Relaxed structures: Rb2PtTe2

In Rb2PtTe2, one Pt atom in 7 was replaced by Li, Fe or Bi. All runs used one cell of 35 atoms, in which the atoms and the lattice relaxed.

Rb2PtTe2 (C2/m), relaxed in r2SCAN:
{"group": "C2/m", "cell": {"a": 9.107, "b": 10.77, "c": 4.019, "beta": 116.16}, "sites": [["Pt", "2c", 0, 0, 0.5], ["Rb", "4g", 0, 0.2975, 0], ["Te", "4i", 0.2134, 0, 0.2131]]}

Rb2PtTe2 (C2/m), relaxed in PBEsol:
{"group": "C2/m", "cell": {"a": 8.93, "b": 10.677, "c": 4.002, "beta": 116.59}, "sites": [["Pt", "2c", 0, 0, 0.5], ["Rb", "4g", 0, 0.2967, 0], ["Te", "4i", 0.2157, 0, 0.2153]]}

Rb2PtTe2 (started in C2/m), relaxed in HSE06:
{"group": "Immm", "cell": {"a": 4.02, "b": 8.186, "c": 10.823}, "sites": [["Pt", "2b", 0, 0.5, 0.5], ["Rb", "4i", 0, 0, 0.2985], ["Te", "4g", 0, 0.2111, 0]]}

Li substituting for Pt in Rb2PtTe2 (C2/m), 1 in 7, spin-polarized, relaxed in r2SCAN:
{"group": "C2/m", "cell": {"a": 21.903, "b": 10.749, "c": 11.545, "beta": 112.8}, "sites": [["Li", "2c", 0, 0, 0.5], ["Pt", "4i", 0.0705, 0.5, 0.9275], ["Pt", "4i", 0.1453, 0, 0.3525], ["Pt", "4i", 0.2114, 0.5, 0.7841], ["Rb", "4g", 0, 0.1996, 0], ["Rb", "8j", 0.0747, 0.2984, 0.4259], ["Rb", "8j", 0.1421, 0.1991, 0.8522], ["Rb", "8j", 0.2129, 0.2987, 0.284], ["Te", "4i", 0.0133, 0, 0.2654], ["Te", "4i", 0.0608, 0.5, 0.1502], ["Te", "4i", 0.0794, 0.5, 0.7037], ["Te", "4i", 0.1405, 0, 0.5805], ["Te", "4i", 0.1572, 0, 0.132], ["Te", "4i", 0.2017, 0.5, 0.0065], ["Te", "4i", 0.2236, 0.5, 0.564]]}

Li substituting for Pt in Rb2PtTe2 (C2/m), 1 in 7, spin-polarized, relaxed in PBEsol:
{"group": "C2/m", "cell": {"a": 21.77, "b": 10.7, "c": 11.337, "beta": 114.51}, "sites": [["Li", "2c", 0, 0, 0.5], ["Pt", "4i", 0.071, 0.5, 0.9283], ["Pt", "4i", 0.1439, 0, 0.3498], ["Pt", "4i", 0.2118, 0.5, 0.7845], ["Rb", "4g", 0, 0.2016, 0], ["Rb", "8j", 0.0746, 0.298, 0.4263], ["Rb", "8j", 0.1427, 0.2021, 0.853], ["Rb", "8j", 0.2126, 0.297, 0.283], ["Te", "4i", 0.0111, 0, 0.2636], ["Te", "4i", 0.0617, 0.5, 0.1534], ["Te", "4i", 0.0786, 0.5, 0.7012], ["Te", "4i", 0.1405, 0, 0.5808], ["Te", "4i", 0.1551, 0, 0.1271], ["Te", "4i", 0.2037, 0.5, 0.0106], ["Te", "4i", 0.2235, 0.5, 0.5619]]}

Fe substituting for Pt in Rb2PtTe2 (C2/m), 1 in 7, spin-polarized, relaxed in r2SCAN (doubtful: the run may have ended in a false, metastable or unconverged electronic or spin state):
{"group": "C2/m", "cell": {"a": 21.68, "b": 10.755, "c": 11.475, "beta": 112.23}, "sites": [["Fe", "2c", 0, 0, 0.5], ["Pt", "4i", 0.0712, 0.5, 0.9274], ["Pt", "4i", 0.1422, 0, 0.3582], ["Pt", "4i", 0.2142, 0.5, 0.7841], ["Rb", "4g", 0, 0.2002, 0], ["Rb", "8j", 0.0729, 0.301, 0.4268], ["Rb", "8j", 0.1427, 0.2021, 0.8581], ["Rb", "8j", 0.2157, 0.2985, 0.2854], ["Te", "4i", 0.0097, 0, 0.2792], ["Te", "4i", 0.0612, 0.5, 0.1512], ["Te", "4i", 0.0818, 0.5, 0.7037], ["Te", "4i", 0.1303, 0, 0.5812], ["Te", "4i", 0.1534, 0, 0.135], ["Te", "4i", 0.2036, 0.5, 0.0076], ["Te", "4i", 0.2255, 0.5, 0.561]]}

Fe substituting for Pt in Rb2PtTe2 (C2/m), 1 in 7, spin-polarized, relaxed in PBEsol:
{"group": "C2/m", "cell": {"a": 21.502, "b": 10.661, "c": 11.31, "beta": 113.09}, "sites": [["Fe", "2c", 0, 0, 0.5], ["Pt", "4i", 0.0713, 0.5, 0.9274], ["Pt", "4i", 0.1418, 0, 0.3589], ["Pt", "4i", 0.2146, 0.5, 0.7842], ["Rb", "4g", 0, 0.2006, 0], ["Rb", "8j", 0.0723, 0.3002, 0.4272], ["Rb", "8j", 0.1428, 0.203, 0.8587], ["Rb", "8j", 0.2159, 0.298, 0.2859], ["Te", "4i", 0.0085, 0, 0.2803], ["Te", "4i", 0.0619, 0.5, 0.153], ["Te", "4i", 0.0814, 0.5, 0.7022], ["Te", "4i", 0.1292, 0, 0.5825], ["Te", "4i", 0.1523, 0, 0.1337], ["Te", "4i", 0.2045, 0.5, 0.0094], ["Te", "4i", 0.225, 0.5, 0.5591]]}

Bi substituting for Pt in Rb2PtTe2 (C2/m), 1 in 7, spin-polarized, relaxed in r2SCAN:
{"group": "C2/m", "cell": {"a": 22.056, "b": 10.788, "c": 11.651, "beta": 112.65}, "sites": [["Bi", "2c", 0, 0, 0.5], ["Pt", "4i", 0.0706, 0.5, 0.929], ["Pt", "4i", 0.148, 0, 0.35], ["Pt", "4i", 0.2107, 0.5, 0.7867], ["Rb", "4g", 0, 0.2082, 0], ["Rb", "8j", 0.0747, 0.2987, 0.4266], ["Rb", "8j", 0.1436, 0.2009, 0.8532], ["Rb", "8j", 0.2085, 0.2964, 0.2795], ["Te", "4i", 0.0161, 0, 0.2484], ["Te", "4i", 0.0601, 0.5, 0.1504], ["Te", "4i", 0.0796, 0.5, 0.7069], ["Te", "4i", 0.1514, 0, 0.583], ["Te", "4i", 0.1587, 0, 0.1309], ["Te", "4i", 0.2011, 0.5, 0.0076], ["Te", "4i", 0.2226, 0.5, 0.5682]]}

Bi substituting for Pt in Rb2PtTe2 (C2/m), 1 in 7, spin-polarized, relaxed in PBEsol:
{"group": "C2/m", "cell": {"a": 21.868, "b": 10.704, "c": 11.488, "beta": 113.53}, "sites": [["Bi", "2c", 0, 0, 0.5], ["Pt", "4i", 0.071, 0.5, 0.9298], ["Pt", "4i", 0.1474, 0, 0.3496], ["Pt", "4i", 0.2109, 0.5, 0.7863], ["Rb", "4g", 0, 0.2093, 0], ["Rb", "8j", 0.0744, 0.2971, 0.4276], ["Rb", "8j", 0.1433, 0.2016, 0.8525], ["Rb", "8j", 0.2079, 0.2954, 0.2788], ["Te", "4i", 0.015, 0, 0.2457], ["Te", "4i", 0.0605, 0.5, 0.1523], ["Te", "4i", 0.0791, 0.5, 0.7059], ["Te", "4i", 0.1527, 0, 0.5845], ["Te", "4i", 0.1576, 0, 0.1287], ["Te", "4i", 0.2023, 0.5, 0.0092], ["Te", "4i", 0.2222, 0.5, 0.5662]]}

Bi substituting for Pt in Rb2PtTe2 (C2/m), 1 in 7, spin-polarized, relaxed in HSE06:
{"group": "C2/m", "cell": {"a": 22.056, "b": 10.845, "c": 11.659, "beta": 112.56}, "sites": [["Bi", "2c", 0, 0, 0.5], ["Pt", "4i", 0.0705, 0.5, 0.9291], ["Pt", "4i", 0.1482, 0, 0.3505], ["Pt", "4i", 0.2105, 0.5, 0.7864], ["Rb", "4g", 0, 0.2069, 0], ["Rb", "8j", 0.0747, 0.2999, 0.4268], ["Rb", "8j", 0.1437, 0.2006, 0.8544], ["Rb", "8j", 0.2089, 0.2975, 0.2793], ["Te", "4i", 0.0168, 0, 0.25], ["Te", "4i", 0.0595, 0.5, 0.1488], ["Te", "4i", 0.0801, 0.5, 0.7086], ["Te", "4i", 0.1508, 0, 0.5818], ["Te", "4i", 0.1596, 0, 0.1332], ["Te", "4i", 0.2005, 0.5, 0.0059], ["Te", "4i", 0.223, 0.5, 0.5694]]}
